Relaxed structures: Co2P

In Co2P, every Co atom was replaced by Fe, Ni or Rh. Each began in the structure of Co2P, and the atoms and the lattice relaxed within its symmetry.

Ni2P (Pnma), relaxed in PBEsol (VASP):
{"group": "Pnma", "cell": {"a": 5.641, "b": 3.486, "c": 6.61}, "sites": [["Ni", "4c", 0.0292, 0.75, 0.6637], ["Ni", "4c", 0.1421, 0.75, 0.0613], ["P", "4c", 0.2497, 0.75, 0.3746]]}

Rh2P (Pnma), held on the lattice of Co2P, relaxed in PBEsol (VASP):
{"group": "Pnma", "cell": {"a": 5.411, "b": 3.469, "c": 6.532}, "sites": [["P", "4c", 0.2437, 0.75, 0.3798], ["Rh", "4c", 0.0311, 0.75, 0.6733], ["Rh", "4c", 0.1498, 0.75, 0.0663]]}
